Crystal record: LaSc3H4I8 (Imm2)

This crystal was built from LaHBr2 (P63/mmc) by replacing Br by I, then replacing 75% of the La by Sc in an ordered pattern.

VASP relaxed the cell in HSE06+D3, with PBE PAW potentials (H, Sc_sv, I_GW, La), a 520 eV cutoff, Gaussian smearing of 0.02 eV, 25% exact exchange screened at 0.2 1/Å, and energies, forces and stresses corrected to twice the k-points along each axis by r2SCAN's change. That geometry also served for the hybrid B3LYP (our DFT code). A copy was also relaxed with r2SCAN+D3(BJ) (our DFT code).

Computing times, on virtual CPUs of a shared AMD EPYC server
Method | k-points | One run
HSE06+D3 (VASP) | 3×3×3 | not given
r2SCAN+D3(BJ) (our DFT code) | 6×6×6 | 2.8 min on 2 CPUs
B3LYP (our DFT code) | 3×3×3 | 2.3 min on 2 CPUs
One run is the wall time to compute the 16-atom cell from scratch, at fixed geometry with those k-points, plus any analysis of its bands, orbitals and charges, which differs between methods. Semilocal runs correct the energies, forces and stresses of HSE06+D3 (VASP) for a coarse k-mesh, and a single run's time leaves them out.

Spin-orbit coupling is left out of the properties listed below, though the crystal holds I. The formation energy's elemental references include the I2 molecule. HSE06+D3 (VASP): In tests on layered crystals, this functional mostly had a layer's own lattice within 1%, but put the layers 2 to 3% too far apart. B3LYP is a global hybrid with parameters that were fitted to molecules. The HSE06+D3 k-mesh is coarse, which can put its gap about 0.1 eV off.

Property | HSE06+D3 | r2SCAN+D3(BJ) | B3LYP
Band gap (eV) | 2.88 | 2.29 | 3.36
Formation energy (eV/atom) | n/a | −1.396 | n/a
Volume per atom (Å³) | 25.71 | 25.35 | n/a

In HSE06+D3 the gap is indirect.

Its HSE06+D3 energy of mixing from LaHI2 and ScHI2 in the P63/mmc structure is +28 meV/atom.

The crystal is orthorhombic, Imm2 (No. 44), with a = 3.892 Å, b = 31.261 Å, c = 6.761 Å. Its sites are H 4d (0, 0.2500, 0.667), 2a (0, 0, 0.354), 2b (0, 1/2, 0.301); I 4d (0, 0.4309, 0.681), 4d (0, 0.0673, 0.653), 4d (0, 0.1870, 0.335), 4d (0, 0.3132, 0.335); Sc 4d (0, 0.2500, 0.002), 2b (0, 1/2, 0.001); La 2a (0, 0, 0.997).